Crystal record: Cs2ThI6 (Fm-3m)

The starting structure is a calculated one from the Open Quantum Materials Database.

VASP relaxed the cell in HSE06, with PBE PAW potentials (I_GW, Cs_sv, Th), a 450 eV cutoff, Gaussian smearing of 0.02 eV, 25% exact exchange screened at 0.2 1/Å, Pulay mixing, and energies, forces and stresses corrected to twice the k-points along each axis by r2SCAN's change. A copy was also relaxed with r2SCAN (VASP), the machine-learned potential PET-MAD-S 1.6 and PBEsol (VASP).

Computing times, on virtual CPUs of a shared Intel Xeon server
Method | k-points | One run
HSE06 (VASP) | 2×2×2 | 9.1 min on 2 CPUs
PBEsol (VASP) | 4×4×4 | 2.2 min on 1 CPU
r2SCAN (VASP) | 4×4×4 | 5.8 min on 2 CPUs
MVS (VASP) | 4×4×4 | 4.7 min on 1 CPU
HSE03 (VASP) | 2×2×2 | 3.3 min on 2 CPUs
PET-MAD-S 1.6 | n/a | under 1 s on 1 CPU
One run is the wall time to compute the 9-atom cell from scratch, at fixed geometry with those k-points, plus any analysis of its bands, orbitals and charges, which differs between methods. Semilocal runs correct the energies, forces and stresses of HSE06 (VASP) for a coarse k-mesh, and a single run's time leaves them out.

Spin-orbit coupling is left out of the properties listed below, though the crystal holds I and Th. The formation energy's elemental references include the I2 molecule. The HSE06 k-mesh is coarse, which can put its gap about 0.05 eV off.

Cubic, Fm-3m (No. 225), with a = 12.283 Å
I 24e (0, 0, 0.2492)
Cs 8c (1/4, 1/4, 1/4)
Th 4a (0, 0, 0)

Th has 6 I at 3.06 Å.

At 0 K, PBEsol finds a vibration that is very soft or unstable.

Property | HSE06 | r2SCAN | PET-MAD-S 1.6 | PBEsol
Band gap (eV) | 4.04 | 3.50 | n/a | 2.94
Formation energy (eV/atom) | −1.682 | −1.822 | −1.843 | −1.618
Volume per atom (Å³) | 51.48 | 50.04 | 49.73 | 46.72
Bulk modulus (GPa) | n/a | n/a | 9 | 10
Harmonic-mean electron mass (m_e) | n/a | n/a | n/a | 0.936
Shear modulus (GPa) | n/a | n/a | 6 | 5
Debye temperature from elasticity (K) | n/a | n/a | 105 | 93
Highest TO phonon at Γ (cm⁻¹) | n/a | n/a | 143 | 151

In HSE06 the gap is direct; the valence edge is mainly I p; the conduction edge is mainly Th d.